Relaxed structures: SrPtZnGa

Films of SrPtZnGa with (11-20) faces were cut to different thicknesses. Each has the bulk's composition, and bare surfaces. Indices refer to the conventional cell of the ordered crystal (R3m). The in-plane lattice was held at the bulk's, and all atoms relaxed.

The (11-20) surface of SrPtZnGa (R3m), 4.4 Å film, relaxed in PBEsol:
8
Lattice="7.357 0.056 0 -2.2065 5.4916 0 0 0 15.1753" pbc="T T F"
Sr 2.526 2.396 6.193
Ga 5.818 3.845 6.288
Zn 5.113 0.048 6.659
Pt 0.522 4.835 7.162
Pt 5.304 2.117 8.014
Zn 0.332 2.766 8.516
Ga 3.242 1.071 8.888
Sr 5.101 5.17 8.983

The (11-20) surface of SrPtZnGa (R3m), 6.5 Å film, relaxed in PBEsol:
12
Lattice="7.357 0.056 0 -2.2065 5.4916 0 0 0 17.3505" pbc="T T F"
Sr 2.554 2.716 6.097
Ga -1.14 2.907 6.594
Zn 4.84 0.552 6.671
Pt 0.483 4.753 6.862
Ga 2.851 0.994 8.675
Pt 5.13 2.148 8.675
Zn 0.621 2.974 8.675
Sr 5.151 5.287 8.675
Pt 0.483 4.753 10.489
Zn 4.84 0.552 10.68
Ga -1.14 2.907 10.756
Sr 2.554 2.716 11.253

The (11-20) surface of SrPtZnGa (R3m), 8.7 Å film, relaxed in PBEsol:
16
Lattice="7.357 0.056 0 -2.2065 5.4916 0 0 0 19.5258" pbc="T T F"
Sr 2.512 2.625 6.305
Zn 4.846 0.622 6.497
Ga -1.052 2.794 6.489
Pt 0.49 4.754 6.691
Sr -2.158 5.396 8.459
Ga 3.25 0.511 8.739
Pt 5.149 2.147 8.654
Zn 0.207 3.286 8.785
Zn 4.989 0.568 10.741
Ga 5.825 3.285 10.786
Pt 0.367 4.865 10.871
Sr 2.624 2.678 11.067
Pt 5.272 2.036 12.835
Ga 3.73 0.076 13.036
Zn 0.064 3.34 13.028
Sr 5.088 5.399 13.221

The (11-20) surface of SrPtZnGa (R3m), 10.9 Å film, relaxed in PBEsol:
20
Lattice="7.357 0.056 0 -2.2065 5.4916 0 0 0 21.701" pbc="T T F"
Sr 2.494 2.585 6.268
Zn 4.849 0.614 6.472
Ga -1.094 2.82 6.466
Pt 0.484 4.751 6.663
Sr -2.152 5.381 8.526
Ga 3.318 0.443 8.726
Pt 5.168 2.129 8.657
Zn 0.189 3.275 8.749
Zn 4.959 0.63 10.851
Sr 2.681 2.802 10.851
Ga 5.929 3.137 10.851
Pt 0.387 4.827 10.851
Ga 3.318 0.443 12.975
Pt 5.168 2.129 13.044
Zn 0.189 3.275 12.952
Sr -2.152 5.381 13.175
Pt 0.484 4.751 15.038
Zn 4.849 0.614 15.229
Ga -1.094 2.82 15.235
Sr 2.494 2.585 15.433
